Relaxed structures: Hg2AsI

Biaxial strain was applied to Hg2AsI in the (0001) plane. Positive strain is tensile. Indices refer to the conventional cell of the ordered crystal (R3m). The atoms and the rest of the lattice relaxed, so that the only stress is the imposed one.

Hg2AsI (R3m), relaxed in PBE (CP2K):
{"group": "R3m", "cell": {"a": 4.615, "c": 24.025}, "sites": [["As", "3a", 0, 0, 0.3682], ["Hg", "3a", 0, 0, 0.0298], ["Hg", "3a", 0, 0, 0.4756], ["I", "3a", 0, 0, 0.8765]]}

Hg2AsI (R3m), -1.6% biaxial strain in the (0001) plane, relaxed in PBEsol (VASP):
{"group": "R3m", "cell": {"a": 4.429, "c": 23.077}, "sites": [["As", "3a", 0, 0, 0.3668], ["Hg", "3a", 0, 0, 0.0271], ["Hg", "3a", 0, 0, 0.4765], ["I", "3a", 0, 0, 0.8796]]}

Hg2AsI (R3m), -1.6% biaxial strain in the (0001) plane, relaxed in PBE (CP2K):
{"group": "R3m", "cell": {"a": 4.541, "c": 24.253}, "sites": [["As", "3a", 0, 0, 0.3687], ["Hg", "3a", 0, 0, 0.0294], ["Hg", "3a", 0, 0, 0.4751], ["I", "3a", 0, 0, 0.8768]]}

Hg2AsI (R3m), -0.8% biaxial strain in the (0001) plane, relaxed in PBEsol (VASP):
{"group": "R3m", "cell": {"a": 4.465, "c": 22.968}, "sites": [["As", "3a", 0, 0, 0.3665], ["Hg", "3a", 0, 0, 0.0275], ["Hg", "3a", 0, 0, 0.4767], ["I", "3a", 0, 0, 0.8793]]}

Hg2AsI (R3m), -0.8% biaxial strain in the (0001) plane, relaxed in PBE (CP2K):
{"group": "R3m", "cell": {"a": 4.578, "c": 24.14}, "sites": [["As", "3a", 0, 0, 0.3684], ["Hg", "3a", 0, 0, 0.0296], ["Hg", "3a", 0, 0, 0.4753], ["I", "3a", 0, 0, 0.8766]]}

Hg2AsI (R3m), +0.8% biaxial strain in the (0001) plane, relaxed in PBEsol (VASP):
{"group": "R3m", "cell": {"a": 4.537, "c": 22.753}, "sites": [["As", "3a", 0, 0, 0.634], ["Hg", "3a", 0, 0, 0.5228], ["Hg", "3a", 0, 0, 0.972], ["I", "3a", 0, 0, 0.1212]]}

Hg2AsI (R3m), +0.8% biaxial strain in the (0001) plane, relaxed in PBE (CP2K):
{"group": "R3m", "cell": {"a": 4.652, "c": 23.907}, "sites": [["As", "3a", 0, 0, 0.3679], ["Hg", "3a", 0, 0, 0.0298], ["Hg", "3a", 0, 0, 0.4759], ["I", "3a", 0, 0, 0.8764]]}

Hg2AsI (R3m), +1.6% biaxial strain in the (0001) plane, relaxed in PBEsol (VASP):
{"group": "R3m", "cell": {"a": 4.573, "c": 22.65}, "sites": [["As", "3a", 0, 0, 0.6342], ["Hg", "3a", 0, 0, 0.5225], ["Hg", "3a", 0, 0, 0.9718], ["I", "3a", 0, 0, 0.1215]]}

Hg2AsI (R3m), +1.6% biaxial strain in the (0001) plane, relaxed in PBE (CP2K):
{"group": "R3m", "cell": {"a": 4.689, "c": 23.791}, "sites": [["As", "3a", 0, 0, 0.6323], ["Hg", "3a", 0, 0, 0.5238], ["Hg", "3a", 0, 0, 0.9702], ["I", "3a", 0, 0, 0.1238]]}

Hg2AsI (R3m), +1.6% biaxial strain in the (0001) plane, other dimensions held, relaxed in PBEsol (VASP):
{"group": "R3m", "cell": {"a": 4.573, "c": 22.859}, "sites": [["As", "3a", 0, 0, 0.6336], ["Hg", "3a", 0, 0, 0.5228], ["Hg", "3a", 0, 0, 0.9716], ["I", "3a", 0, 0, 0.122]]}

Hg2AsI (R3m), +1.6% biaxial strain in the (0001) plane, other dimensions held, relaxed in PBE (CP2K):
{"group": "R3m", "cell": {"a": 4.689, "c": 24.02}, "sites": [["As", "3a", 0, 0, 0.6317], ["Hg", "3a", 0, 0, 0.5242], ["Hg", "3a", 0, 0, 0.9695], ["I", "3a", 0, 0, 0.1246]]}
